Relaxed structures from a DFT study of Hf on Ti's site in TiO2 (I41/amd)

They can include metastable forms and reference structures, such as a clean host or a free molecule. Learned potentials proposed many of the starting structures, and made any amorphous part.

A periodic cell (HfO48Ti23), relaxed in r2SCAN:
72
Lattice="0 0 9.58 -7.5551 7.5551 0 -9.4438 -1.8888 4.79" pbc="T T T"
Ti -3.813 2.841 1.212
Ti -7.548 6.579 1.184
O -5.679 2.838 1.615
O -9.442 6.608 1.595
O -7.562 2.845 3.18
O -3.81 2.833 3.223
O -11.33 6.625 3.183
O -7.548 6.631 3.172
Ti -9.454 2.857 3.546
Ti -5.658 -0.945 3.596
Ti -5.683 2.826 3.614
Ti -9.439 6.621 3.574
O -9.436 0.943 3.902
O -5.685 0.938 4.012
O -1.901 0.954 4.003
O -13.216 4.719 4.001
O -5.682 4.72 4.003
O -9.437 4.753 3.962
O -9.449 -1.012 5.52
O -9.463 2.903 5.522
O -5.66 -0.944 5.584
O -13.235 2.837 5.583
O -5.666 2.831 5.59
O -9.449 6.625 5.567
Hf -9.445 0.947 5.984
Ti -5.634 0.938 6.005
Ti -1.884 0.952 5.989
Ti -13.221 4.723 5.987
Ti -5.67 4.72 5.987
Ti -9.451 4.757 5.971
O -3.767 0.949 6.407
O -15.109 4.718 6.392
O -11.336 4.743 6.393
O -7.56 4.729 6.385
O -7.489 0.946 6.454
O -11.401 0.953 6.457
O -5.629 0.935 8.011
O -1.875 0.923 7.969
O -13.219 4.714 7.974
O -9.445 4.693 7.962
O -5.664 4.696 7.972
O -9.438 0.94 8.074
Ti -11.365 0.946 8.424
Ti -7.536 0.934 8.429
Ti -3.767 0.947 8.401
Ti -15.108 4.713 8.381
Ti -11.33 4.728 8.381
Ti -7.559 4.703 8.365
O -7.524 -0.957 8.798
O -11.347 2.84 8.797
O -7.531 2.82 8.796
O -3.748 2.836 8.804
O -11.307 6.609 8.793
O -7.543 6.575 8.751
O -7.544 0.939 10.401
O -3.785 0.95 10.382
O -11.354 0.952 10.4
O -15.107 4.716 10.372
O -11.347 4.731 10.371
O -7.559 4.712 10.359
Ti -7.538 -0.961 10.78
Ti -11.352 2.849 10.774
Ti -7.561 2.828 10.779
Ti -11.33 6.614 10.777
O -9.437 -0.957 11.154
O -5.659 -0.944 11.185
O -13.231 2.845 11.183
O -9.453 2.856 11.156
O -7.542 -0.972 12.759
O -11.34 2.851 12.758
Ti -9.438 -0.98 13.128
Ti -13.229 2.832 13.174

A periodic cell (HfO48Ti23, charge +2), relaxed in r2SCAN:
72
Lattice="0 0 9.58 -7.5551 7.5551 0 -9.4438 -1.8888 4.79" pbc="T T T"
Ti -3.884 2.823 1.192
Ti -7.453 6.528 1.246
O -5.719 2.874 1.62
O -9.374 6.828 1.575
O -11.296 6.63 3.142
O -7.598 2.798 3.167
O -3.851 2.836 3.234
O -7.515 6.629 3.204
Ti -9.465 2.951 3.521
Ti -5.613 -0.993 3.561
Ti -5.739 2.799 3.628
Ti -9.407 6.687 3.557
O -9.575 0.956 3.937
O -9.448 4.794 3.948
O -5.687 0.904 3.979
O -1.86 0.987 4.016
O -13.241 4.699 3.986
O -5.692 4.686 4.043
O -5.524 -1.013 5.543
O -9.295 2.959 5.525
O -13.154 2.795 5.57
O -5.878 2.763 5.608
O -9.478 6.661 5.563
O -8.723 -0.772 5.711
Ti -5.589 0.839 5.935
Ti -1.883 0.973 6.006
Hf -9.601 1.101 5.988
Ti -5.704 4.65 6.011
Ti -13.171 4.669 5.986
Ti -9.435 4.828 5.991
O -7.728 0.217 6.276
O -3.811 0.975 6.353
O -15.043 4.576 6.429
O -11.295 4.655 6.404
O -7.562 4.842 6.44
O -11.46 0.798 6.45
O -5.832 0.959 7.833
O -1.937 0.952 7.963
O -9.46 1.075 8.041
O -13.199 4.742 7.985
O -9.437 4.8 7.99
O -5.695 4.752 8.008
Ti -3.823 0.959 8.359
Ti -15.061 4.669 8.412
Ti -11.322 4.746 8.395
Ti -7.57 4.764 8.404
Ti -7.64 0.89 8.511
Ti -11.449 0.969 8.456
O -7.565 -0.981 8.824
O -3.855 2.825 8.774
O -11.381 2.858 8.801
O -7.564 2.879 8.799
O -11.364 6.639 8.758
O -7.568 6.773 8.929
O -3.902 0.952 10.325
O -7.561 0.933 10.379
O -11.363 0.962 10.405
O -15.076 4.68 10.4
O -11.282 4.757 10.377
O -7.594 4.752 10.413
Ti -7.46 -1.043 10.776
Ti -7.583 2.824 10.76
Ti -11.37 2.873 10.778
Ti -11.262 6.649 10.756
O -5.627 -0.975 11.155
O -9.434 -0.942 11.176
O -13.256 2.779 11.179
O -9.463 2.864 11.151
O -7.521 -0.938 12.731
O -11.356 2.878 12.753
Ti -9.39 -0.862 13.042
Ti -13.244 2.823 13.16

A periodic cell (HfO48Ti23, charge +2), relaxed in r2SCAN:
72
Lattice="0 0 9.58 -7.5551 7.5551 0 -9.4438 -1.8888 4.79" pbc="T T T"
Ti -4.009 2.873 0.963
Ti -7.561 6.582 1.202
O -9.453 6.617 1.614
O -5.703 2.838 1.719
O -3.203 2.737 2.772
O -7.555 6.576 3.19
O -11.324 6.666 3.182
O -7.658 2.827 3.252
Ti -5.646 -0.894 3.579
Ti -9.593 2.848 3.599
Ti -5.932 2.849 3.642
Ti -9.442 6.601 3.589
O -9.507 0.948 3.958
O -5.556 1.009 3.982
O -9.473 4.739 3.994
O -5.605 4.697 3.976
O -13.23 4.774 3.976
O -1.801 0.939 4.079
O -13.367 2.869 5.526
O -9.528 -0.997 5.56
O -5.669 -0.911 5.561
O -5.719 2.843 5.596
O -9.574 2.869 5.563
O -9.487 6.591 5.605
Hf -9.427 0.93 6.038
Ti -1.862 0.854 6.047
Ti -5.615 0.96 5.983
Ti -9.485 4.726 5.994
Ti -5.711 4.731 5.974
Ti -13.252 4.762 5.977
O -7.508 0.952 6.428
O -3.758 0.963 6.387
O -11.375 4.729 6.403
O -7.596 4.713 6.38
O -15.127 4.789 6.394
O -11.592 1.077 6.515
O -5.712 4.729 7.949
O -5.629 0.937 7.981
O -1.879 0.893 8.002
O -13.24 4.702 7.968
O -9.476 4.68 7.981
O -9.389 0.949 8.097
Ti -7.435 0.93 8.446
Ti -3.735 0.899 8.363
Ti -15.117 4.725 8.378
Ti -11.373 4.723 8.376
Ti -7.605 4.739 8.364
Ti -11.1 0.937 8.731
O -3.82 2.858 8.688
O -7.519 -0.945 8.802
O -7.531 2.832 8.821
O -11.332 6.599 8.776
O -7.536 6.59 8.774
O -11.351 2.836 8.865
O -3.81 0.967 10.318
O -7.544 0.949 10.4
O -15.143 4.715 10.361
O -7.562 4.712 10.376
O -11.366 4.762 10.393
O -11.289 0.949 10.541
Ti -7.537 -0.963 10.786
Ti -7.652 2.845 10.75
Ti -11.405 2.943 10.808
Ti -11.327 6.653 10.783
O -9.422 -0.983 11.193
O -5.662 -0.932 11.184
O -13.264 2.869 11.161
O -9.477 2.88 11.193
O -7.543 -0.887 12.782
O -11.407 2.882 12.781
Ti -13.314 2.928 13.14
Ti -9.417 -0.957 13.16

A periodic cell (HfO96Ti47), relaxed in r2SCAN:
144
Lattice="0 -7.5551 9.58 0 7.5551 9.58 -11.3326 -7.5551 0" pbc="T T T"
O -3.78 -2.831 0.792
Ti -7.518 -4.725 1.212
O -5.646 -4.721 1.616
O -1.89 -0.954 1.606
O -7.519 -4.724 3.218
O -3.763 -4.724 3.188
O -3.779 -0.94 3.187
O -0.001 -0.935 3.182
Ti -9.445 -8.496 3.592
Ti -9.418 -4.718 3.64
Ti -5.648 -4.724 3.61
Ti -5.667 -0.945 3.596
Ti -1.889 -0.949 3.592
O -9.426 -6.612 4.01
O -5.65 -6.615 4.006
O -5.65 -2.831 4.006
O -1.89 -2.836 3.997
O -1.905 0.937 4.009
O -9.44 -8.499 5.581
O -9.418 -4.719 5.612
O -5.662 -4.723 5.592
O -1.89 -4.726 5.581
O -1.896 -0.951 5.581
O -5.668 -0.946 5.586
O -1.92 2.828 5.613
Ti -9.435 -10.385 5.98
Ti -9.437 -6.615 5.994
Ti -5.665 -6.614 5.991
Ti -9.437 -2.823 5.995
Ti -5.665 -2.832 5.991
Ti -1.896 -2.838 5.982
Ti -5.669 0.94 5.992
Ti -1.897 0.932 5.995
O -7.549 -6.62 6.399
O -3.781 -6.609 6.397
O -7.549 -2.824 6.399
O -3.779 -2.836 6.397
O 0.001 -2.817 6.366
O -3.785 0.935 6.399
O -0.001 0.949 6.383
O 0 4.715 6.382
O -9.439 -10.375 7.965
O -9.439 -6.609 7.974
O -5.665 -6.612 7.98
O -1.895 -6.625 7.966
O -9.439 -2.838 7.975
O -5.663 -2.836 7.981
O -1.892 -2.821 7.967
O -5.671 0.944 7.981
O -1.894 0.947 7.974
O -1.894 4.717 7.974
Ti 0.001 -2.811 8.337
Ti -7.554 -10.393 8.385
Ti -7.552 -6.615 8.386
Ti -3.781 -6.607 8.386
Ti -7.552 -2.836 8.386
Ti -3.778 -2.832 8.387
Ti -7.558 0.942 8.386
Ti -3.783 0.946 8.386
Ti 0 0.952 8.362
Ti -0.001 4.711 8.362
O -11.33 -12.278 8.698
O -11.329 -8.474 8.757
O -7.553 -8.503 8.792
O -3.779 -8.497 8.792
O -11.331 -4.723 8.778
O -7.552 -4.725 8.79
O -3.768 -4.721 8.797
O -7.553 -0.947 8.792
O -3.778 -0.944 8.792
O -3.779 2.835 8.789
O 0.001 6.583 8.756
O -0.005 -6.679 10.316
O -0.004 -2.767 10.317
O -7.546 -10.391 10.372
O -7.557 -6.614 10.372
O -3.789 -6.609 10.373
O -7.557 -2.837 10.373
O -3.789 -2.832 10.375
O -7.547 0.942 10.374
O -3.78 0.947 10.372
O -0.001 0.956 10.359
O -0.002 4.709 10.359
Ti -7.555 -8.505 10.779
Ti -3.779 -8.496 10.78
Ti -7.568 -4.726 10.776
Ti -3.815 -4.72 10.793
Hf -0.002 -4.723 10.783
Ti -7.554 -0.947 10.778
Ti -3.78 -0.942 10.779
Ti -0.002 -0.914 10.766
Ti -3.766 2.836 10.775
Ti -0.001 2.832 10.774
Ti 0 6.577 10.766
O -9.374 -12.276 11.241
O -9.444 -8.494 11.185
O -5.667 -8.499 11.189
O -9.45 -4.723 11.184
O -5.687 -4.723 11.197
O -1.96 -4.723 11.245
O -9.444 -0.951 11.183
O -5.667 -0.944 11.187
O -1.89 -0.934 11.185
O -1.884 2.833 11.183
O -7.556 -8.505 12.766
O -7.571 -4.723 12.769
O -3.814 -4.723 12.802
O -3.779 -0.951 12.766
O -0.001 -0.957 12.762
O -7.556 -0.941 12.766
O -0.001 2.832 12.764
O 0.001 -4.723 12.866
Ti -9.445 -8.496 13.173
Ti -9.452 -4.719 13.175
Ti -5.689 -4.721 13.192
Ti -1.921 -4.728 13.22
Ti -1.889 -0.95 13.172
Ti -5.667 -0.945 13.176
Ti -1.885 2.829 13.175
O -9.425 -10.381 13.591
O -9.443 -6.609 13.577
O -5.683 -6.613 13.587
O -9.443 -2.829 13.575
O -5.682 -2.831 13.586
O -1.904 -2.834 13.59
O -1.889 0.939 13.576
O -9.441 -8.495 15.162
O -9.447 -4.72 15.161
O -5.675 -4.723 15.173
O -5.668 -0.945 15.166
O -1.897 -0.947 15.162
Ti -9.438 -6.608 15.562
Ti -5.668 -2.831 15.571
Ti -1.897 -2.831 15.574
Ti -1.898 0.939 15.56
O -0.003 0.927 15.945
O -7.555 -6.608 15.976
O -7.553 -2.836 15.975
O -3.784 -2.825 15.979
O -9.443 -6.626 17.546
O -5.669 -2.834 17.56
Ti -0.004 0.919 17.917
Ti -3.781 -2.83 17.965
O -7.564 -4.724 18.375

A periodic cell (HfO96Ti47, charge +2), relaxed in r2SCAN:
144
Lattice="0 -7.5551 9.58 0 7.5551 9.58 -11.3326 -7.5551 0" pbc="T T T"
O -3.795 -2.82 0.795
Ti -7.508 -4.715 1.18
O -5.656 -4.716 1.607
O -1.9 -0.948 1.613
O -7.507 -4.715 3.206
O -3.778 -4.718 3.183
O -3.77 -0.906 3.182
O -0.004 -0.931 3.188
Ti -9.448 -8.499 3.597
Ti -5.633 -4.718 3.615
Ti -1.888 -0.95 3.594
Ti -9.313 -4.721 3.674
O -9.407 -6.612 4.013
O -5.655 -6.619 3.989
O -5.651 -2.81 3.986
O -1.896 -2.83 3.996
O -1.834 0.936 4.088
O -9.443 -8.498 5.589
O -9.425 -4.719 5.611
O -5.68 -4.715 5.578
O -1.905 -4.724 5.575
O -1.907 -0.971 5.608
O -5.694 -0.914 5.565
O -1.837 2.832 5.757
Ti -9.453 -10.376 5.999
Ti -9.439 -6.625 6.004
Ti -5.682 -6.615 5.969
Ti -1.898 -2.854 5.984
Ti -9.449 -2.811 5.997
Ti -5.693 -2.812 5.961
Ti -5.664 0.949 6.008
Ti -1.888 0.849 6.069
O -11.323 -6.641 6.413
O -7.557 -6.616 6.396
O -3.79 -6.629 6.356
O -11.33 -2.804 6.408
O -7.562 -2.817 6.392
O -3.797 -2.81 6.359
O -0.013 -2.822 6.388
O -3.779 0.959 6.409
O -9.455 -10.387 7.982
O -9.431 -6.585 7.988
O -5.675 -6.631 7.956
O -1.903 -6.612 7.961
O -9.436 -2.849 7.985
O -5.682 -2.792 7.952
O -1.907 -2.826 7.964
O -1.889 0.917 8.017
O -5.675 0.951 7.979
O -1.895 4.76 8.016
Ti -3.784 -6.664 8.324
Ti -3.804 -2.76 8.319
Ti -7.575 -10.379 8.386
Ti -11.312 -6.613 8.386
Ti -7.545 -6.622 8.385
Ti -11.324 -2.826 8.379
Ti -7.558 -2.811 8.38
Ti -0.024 -2.814 8.357
Ti -7.565 0.947 8.385
Ti -3.788 0.964 8.391
O -3.852 -4.713 8.669
O -0.017 -4.718 8.747
O -11.308 -8.487 8.78
O -7.567 -8.493 8.798
O -3.788 -8.506 8.772
O -7.533 -4.716 8.809
O -11.305 -0.951 8.777
O -7.572 -0.939 8.795
O -3.78 -0.921 8.773
O -3.776 2.841 8.791
O -0.011 2.837 8.786
O -3.81 -6.6 10.302
O -3.861 -2.822 10.311
O -0.087 -2.783 10.35
O -7.548 -10.38 10.377
O -0.094 -6.656 10.351
O -7.558 -6.599 10.381
O -7.552 -2.832 10.38
O -7.549 0.949 10.373
O -3.793 0.949 10.374
O -0.01 0.953 10.377
O -0.011 4.721 10.373
Ti -4.015 -4.703 10.533
Ti -7.652 -4.714 10.741
Ti -0.04 2.84 10.748
Hf -11.309 -12.277 10.828
Ti -7.56 -8.495 10.787
Ti -3.778 -8.483 10.776
Ti -7.561 -0.936 10.784
Ti -3.788 -0.93 10.776
Ti -0.008 -0.92 10.781
Ti -3.782 2.845 10.765
Ti -0.003 6.591 10.779
O -9.391 -12.275 11.231
O -9.451 -8.509 11.192
O -5.666 -8.484 11.185
O -9.474 -4.714 11.195
O -9.449 -0.923 11.189
O -5.672 -0.929 11.187
O -1.905 -0.944 11.191
O -1.905 2.837 11.178
O -5.704 -4.722 11.292
O -2.144 -4.636 11.317
O -3.212 -4.816 12.35
O -7.552 -8.437 12.775
O -7.655 -4.718 12.823
O -7.554 -0.994 12.774
O -3.777 -0.962 12.761
O -0.01 -0.97 12.77
O -0.046 2.838 12.759
O -11.273 -12.271 12.894
Ti -9.449 -8.491 13.177
Ti -5.659 -8.471 13.165
Ti -9.576 -4.714 13.22
Ti -5.932 -4.713 13.235
Ti -5.665 -0.955 13.166
Ti -1.898 -0.948 13.17
Ti -1.923 2.829 13.173
Ti -1.656 -4.725 13.518
O -9.404 -10.378 13.594
O -9.492 -6.605 13.587
O -5.555 -6.553 13.567
O -5.564 -2.874 13.565
O -9.488 -2.828 13.588
O -1.894 0.938 13.572
O -1.895 -2.837 13.66
O -5.695 -0.959 15.146
O -9.445 -8.491 15.169
O -9.476 -4.717 15.173
O -5.732 -4.715 15.186
O -1.899 -0.923 15.182
Ti -9.443 -6.612 15.574
Ti -5.674 -2.822 15.589
Ti -1.905 -2.742 15.646
Ti -1.891 0.96 15.562
O -7.561 -6.605 15.973
O -7.566 -2.829 15.975
O -3.786 -2.839 15.989
O -0.006 0.938 15.967
O -9.45 -6.597 17.56
O -5.679 -2.827 17.558
Ti -0.007 0.931 17.934
Ti -3.799 -2.833 17.976
O -7.557 -4.715 18.376

A periodic cell (HfO48Ti23, charge +2), relaxed in HSE06:
72
Lattice="0 0 9.58 -7.5551 7.5551 0 -9.4438 -1.8888 4.79" pbc="T T T"
Ti -4.017 2.876 0.974
Ti -7.562 6.578 1.198
O -9.456 6.623 1.622
O -5.704 2.847 1.733
O -3.192 2.736 2.768
O -7.664 2.835 3.24
O -7.556 6.58 3.174
O -11.327 6.668 3.173
Ti -5.649 -0.897 3.581
Ti -9.6 2.853 3.594
Ti -9.442 6.603 3.583
Ti -5.965 2.85 3.652
O -9.497 0.947 3.945
O -5.589 1.008 3.998
O -9.477 4.749 3.997
O -5.629 4.693 3.989
O -13.228 4.769 3.989
O -1.799 0.94 4.088
O -9.512 -1.008 5.541
O -13.355 2.869 5.516
O -9.57 2.884 5.543
O -5.672 -0.91 5.553
O -5.729 2.844 5.59
O -9.486 6.596 5.593
Hf -9.412 0.931 6.037
Ti -1.864 0.854 6.039
Ti -5.607 0.959 5.987
Ti -9.484 4.735 5.99
Ti -5.711 4.733 5.977
Ti -13.252 4.765 5.98
O -3.759 0.958 6.4
O -11.376 4.738 6.412
O -7.597 4.716 6.391
O -15.126 4.777 6.405
O -7.49 0.95 6.455
O -11.606 1.057 6.532
O -5.706 4.735 7.939
O -5.618 0.927 7.98
O -1.877 0.893 7.985
O -13.239 4.706 7.959
O -9.473 4.683 7.965
O -9.381 0.95 8.113
Ti -3.728 0.896 8.371
Ti -15.119 4.723 8.377
Ti -11.37 4.728 8.372
Ti -7.602 4.738 8.362
Ti -7.416 0.925 8.459
Ti -11.089 0.939 8.722
O -3.823 2.857 8.718
O -7.514 -0.949 8.817
O -7.522 2.829 8.833
O -11.322 6.598 8.789
O -7.54 6.58 8.778
O -11.345 2.841 8.87
O -3.819 0.966 10.31
O -15.144 4.713 10.348
O -7.54 0.947 10.397
O -7.574 4.713 10.364
O -11.368 4.765 10.38
O -11.289 0.952 10.51
Ti -7.66 2.846 10.741
Ti -7.539 -0.967 10.789
Ti -11.406 2.95 10.797
Ti -11.331 6.652 10.787
O -9.426 -0.989 11.204
O -5.666 -0.937 11.198
O -13.262 2.872 11.173
O -9.477 2.884 11.198
O -7.543 -0.904 12.771
O -11.403 2.885 12.763
Ti -13.311 2.928 13.141
Ti -9.415 -0.964 13.154

A periodic cell (HfO48Ti23), relaxed in HSE06:
72
Lattice="0 0 9.58 -7.5551 7.5551 0 -9.4438 -1.8888 4.79" pbc="T T T"
Ti -3.814 2.839 1.216
Ti -7.547 6.574 1.18
O -5.677 2.839 1.627
O -9.442 6.61 1.606
O -7.564 2.846 3.167
O -3.817 2.831 3.218
O -11.333 6.625 3.171
O -7.549 6.632 3.158
Ti -9.454 2.861 3.541
Ti -5.661 -0.943 3.596
Ti -5.683 2.828 3.616
Ti -9.441 6.622 3.571
O -9.437 0.944 3.895
O -5.686 0.939 4.026
O -1.902 0.956 4.017
O -13.215 4.721 4.013
O -5.682 4.723 4.015
O -9.438 4.761 3.967
O -9.447 -1.022 5.501
O -9.46 2.912 5.502
O -5.661 -0.946 5.573
O -13.238 2.836 5.573
O -5.667 2.831 5.579
O -9.45 6.622 5.557
Hf -9.443 0.944 5.986
Ti -5.629 0.936 6.008
Ti -1.884 0.949 5.989
Ti -13.22 4.721 5.987
Ti -5.668 4.719 5.987
Ti -9.449 4.759 5.968
O -3.767 0.949 6.417
O -15.108 4.717 6.402
O -11.335 4.742 6.403
O -7.558 4.73 6.395
O -7.478 0.947 6.474
O -11.41 0.954 6.476
O -9.447 4.689 7.948
O -5.624 0.934 8.006
O -1.876 0.92 7.956
O -13.22 4.714 7.962
O -5.663 4.694 7.96
O -9.44 0.938 8.081
Ti -11.368 0.947 8.432
Ti -7.534 0.937 8.434
Ti -3.768 0.948 8.403
Ti -15.11 4.716 8.38
Ti -11.332 4.728 8.379
Ti -7.56 4.707 8.361
O -7.522 -0.955 8.81
O -11.35 2.841 8.81
O -7.529 2.821 8.808
O -3.745 2.837 8.818
O -11.305 6.608 8.805
O -7.545 6.57 8.756
O -7.559 4.712 10.347
O -7.542 0.939 10.392
O -3.787 0.947 10.37
O -11.359 0.951 10.392
O -15.108 4.715 10.36
O -11.347 4.73 10.359
Ti -7.535 -0.964 10.779
Ti -7.557 2.829 10.779
Ti -11.351 2.851 10.775
Ti -11.329 6.612 10.777
O -9.437 -0.96 11.163
O -5.658 -0.945 11.196
O -13.229 2.846 11.196
O -9.451 2.859 11.165
O -7.544 -0.976 12.745
O -11.341 2.853 12.745
Ti -9.44 -0.979 13.121
Ti -13.229 2.834 13.176

A periodic cell (HfO48Ti23, charge +1, net moment 1 μB), relaxed in HSE06:
72
Lattice="0 0 9.58 -7.5551 7.5551 0 -9.4438 -1.8888 4.79" pbc="T T T"
Ti -3.828 2.845 1.226
Ti -7.545 6.566 1.207
O -5.693 2.844 1.649
O -9.442 6.633 1.61
O -7.595 2.76 3.192
O -3.822 2.838 3.226
O -11.332 6.637 3.176
O -7.552 6.65 3.157
Ti -9.463 3.037 3.513
Ti -5.651 -0.942 3.606
Ti -5.685 2.812 3.633
Ti -9.447 6.698 3.573
O -9.445 0.943 3.74
O -5.665 0.935 4.038
O -1.904 0.977 4.028
O -13.215 4.721 4.012
O -5.714 4.713 4.015
O -9.431 4.809 3.958
O -9.431 -1.011 5.459
O -9.461 2.899 5.46
O -5.655 -0.949 5.58
O -13.247 2.838 5.58
O -5.649 2.825 5.59
O -9.459 6.625 5.567
Hf -9.443 0.943 6.015
Ti -5.616 0.931 6.019
Ti -1.879 0.964 5.999
Ti -13.221 4.721 5.991
Ti -5.665 4.716 5.991
Ti -9.452 4.766 5.994
O -3.752 0.937 6.437
O -15.109 4.718 6.408
O -11.334 4.735 6.407
O -7.558 4.708 6.4
O -7.477 0.943 6.467
O -11.411 0.958 6.468
O -9.446 4.668 7.946
O -5.62 0.929 8.014
O -1.847 1.009 7.982
O -13.22 4.715 7.969
O -5.665 4.685 7.966
O -9.443 0.939 8.059
Ti -7.517 0.907 8.431
Ti -11.385 0.981 8.434
Ti -3.765 0.965 8.419
Ti -7.554 4.634 8.362
Ti -15.105 4.698 8.384
Ti -11.338 4.747 8.384
O -7.56 6.52 8.747
O -7.52 -0.96 8.814
O -11.353 2.846 8.815
O -7.527 2.798 8.819
O -3.766 2.841 8.829
O -11.271 6.618 8.804
O -7.567 0.929 10.391
O -11.337 0.96 10.393
O -3.805 0.953 10.38
O -15.092 4.704 10.362
O -11.364 4.74 10.361
O -7.547 4.708 10.356
Ti -7.527 -0.968 10.775
Ti -7.563 2.813 10.789
Ti -11.357 2.856 10.775
Ti -11.331 6.616 10.78
O -9.434 -1.038 11.151
O -5.665 -0.952 11.208
O -13.223 2.851 11.21
O -9.455 2.935 11.152
O -7.56 -0.926 12.765
O -11.326 2.806 12.765
Ti -9.427 -1.152 13.093
Ti -13.238 2.832 13.186

A periodic cell (HfO48Ti23, charge +2), relaxed in DD-RSH-CAM:
72
Lattice="0 0 9.58 -7.5551 7.5551 0 -9.4438 -1.8888 4.79" pbc="T T T"
Ti -4.012 2.874 0.978
Ti -7.565 6.577 1.199
O -9.457 6.627 1.634
O -5.694 2.85 1.749
O -3.163 2.739 2.748
O -7.675 2.84 3.231
O -7.558 6.592 3.163
O -11.333 6.673 3.165
Ti -5.656 -0.905 3.586
Ti -9.6 2.855 3.598
Ti -9.444 6.604 3.585
Ti -5.981 2.849 3.659
O -9.497 0.948 3.953
O -5.619 1.002 4.011
O -5.65 4.694 4.003
O -13.231 4.765 4.003
O -9.485 4.753 4.007
O -1.798 0.942 4.097
O -9.494 -1.007 5.528
O -5.666 -0.915 5.548
O -13.344 2.865 5.508
O -9.555 2.888 5.534
O -5.723 2.843 5.58
O -9.481 6.597 5.586
Hf -9.393 0.936 6.019
Ti -1.867 0.858 6.034
Ti -5.603 0.954 5.986
Ti -9.483 4.741 5.993
Ti -5.71 4.736 5.982
Ti -13.252 4.761 5.983
O -3.76 0.957 6.404
O -11.373 4.734 6.427
O -7.595 4.72 6.407
O -15.125 4.761 6.415
O -7.483 0.95 6.465
O -11.594 1.043 6.516
O -5.705 4.741 7.933
O -5.62 0.927 7.974
O -1.88 0.902 7.974
O -13.24 4.703 7.952
O -9.473 4.688 7.956
O -9.377 0.949 8.086
Ti -3.734 0.896 8.37
Ti -15.12 4.722 8.377
Ti -11.366 4.731 8.375
Ti -7.6 4.746 8.365
Ti -7.417 0.924 8.46
Ti -11.081 0.939 8.706
O -3.832 2.856 8.727
O -7.517 -0.948 8.828
O -7.526 2.83 8.85
O -11.32 6.6 8.8
O -7.552 6.584 8.79
O -11.333 2.842 8.882
O -3.826 0.963 10.298
O -15.138 4.713 10.338
O -7.54 0.949 10.386
O -7.579 4.712 10.357
O -11.372 4.763 10.374
O -11.288 0.954 10.491
Ti -7.66 2.85 10.748
Ti -7.542 -0.969 10.791
Ti -11.408 2.949 10.799
Ti -11.335 6.648 10.789
O -9.429 -0.985 11.209
O -5.668 -0.937 11.211
O -13.264 2.868 11.182
O -9.48 2.881 11.206
O -7.548 -0.917 12.758
O -11.401 2.883 12.757
Ti -9.421 -0.962 13.148
Ti -13.308 2.924 13.143

A periodic cell (HfO48Ti23), relaxed in DD-RSH-CAM:
72
Lattice="0 0 9.58 -7.5551 7.5551 0 -9.4438 -1.8888 4.79" pbc="T T T"
Ti -3.814 2.838 1.217
Ti -7.548 6.574 1.178
O -5.676 2.837 1.636
O -9.442 6.61 1.615
O -7.549 6.631 3.147
O -7.564 2.847 3.157
O -3.819 2.832 3.209
O -11.334 6.625 3.162
Ti -9.453 2.861 3.539
Ti -5.661 -0.943 3.596
Ti -5.682 2.829 3.616
Ti -9.441 6.622 3.571
O -9.439 0.945 3.9
O -5.686 0.939 4.037
O -1.903 0.956 4.027
O -13.217 4.721 4.023
O -5.682 4.724 4.025
O -9.44 4.763 3.976
O -9.445 -1.024 5.489
O -9.457 2.913 5.49
O -9.448 6.622 5.548
O -5.66 -0.946 5.564
O -13.236 2.836 5.564
O -5.666 2.831 5.57
Hf -9.443 0.944 5.987
Ti -5.629 0.937 6.01
Ti -1.885 0.948 5.989
Ti -13.22 4.721 5.988
Ti -5.667 4.721 5.987
Ti -9.449 4.759 5.967
O -3.767 0.948 6.427
O -15.108 4.715 6.411
O -11.335 4.739 6.412
O -7.557 4.728 6.404
O -7.476 0.945 6.485
O -11.411 0.953 6.487
O -1.876 0.921 7.946
O -9.447 4.693 7.937
O -5.623 0.936 7.997
O -13.22 4.716 7.952
O -5.663 4.697 7.951
O -9.44 0.94 8.076
Ti -11.368 0.947 8.433
Ti -7.532 0.938 8.435
Ti -3.768 0.948 8.403
Ti -15.11 4.716 8.379
Ti -11.332 4.727 8.379
Ti -7.559 4.707 8.361
O -7.525 -0.954 8.82
O -11.352 2.841 8.82
O -7.532 2.822 8.818
O -3.749 2.837 8.828
O -11.308 6.608 8.815
O -7.547 6.569 8.765
O -15.106 4.715 10.349
O -11.345 4.729 10.349
O -7.558 4.712 10.338
O -7.539 0.939 10.382
O -3.785 0.946 10.361
O -11.358 0.95 10.382
Ti -7.535 -0.963 10.779
Ti -7.557 2.83 10.779
Ti -11.351 2.85 10.776
Ti -11.33 6.611 10.778
O -9.437 -0.962 11.173
O -5.659 -0.947 11.206
O -13.228 2.845 11.206
O -9.45 2.859 11.174
O -7.545 -0.974 12.735
O -11.34 2.853 12.736
Ti -9.44 -0.979 13.12
Ti -13.228 2.833 13.176
